Relaxed structures: Zr3VN

In Zr3VN, every Zr atom was replaced by Sn or Hf. Each began in the structure of Zr3VN, and the atoms and the lattice relaxed within its symmetry.

Sn3VN (C2/m), relaxed in PBEsol (Quantum ESPRESSO) (doubtful: the cells may differ in a second way, such as a distortion that only some of them made, so their differences needn't come from the stated change):
{"group": "C2/m", "cell": {"a": 9.258, "b": 8.681, "c": 6.285, "beta": 124.56}, "sites": [["N", "4i", 0.1228, 0.5, 0.2412], ["Sn", "4i", 0.2394, 0, 0.3383], ["Sn", "8j", 0.0735, 0.1904, 0.7792], ["V", "4i", 0.116, 0.5, 0.9499]]}

Hf3VN (C2/m), unstable to distortion according to a learned potential, relaxed in PBEsol (Quantum ESPRESSO):
{"group": "C2/m", "cell": {"a": 6.975, "b": 9.744, "c": 5.924, "beta": 124.31}, "sites": [["Hf", "4i", 0.0856, 0, 0.3123], ["Hf", "8j", 0.2452, 0.2279, 0.7527], ["N", "4i", 0.2482, 0.5, 0.2463], ["V", "4i", 0.0691, 0.5, 0.8446]]}
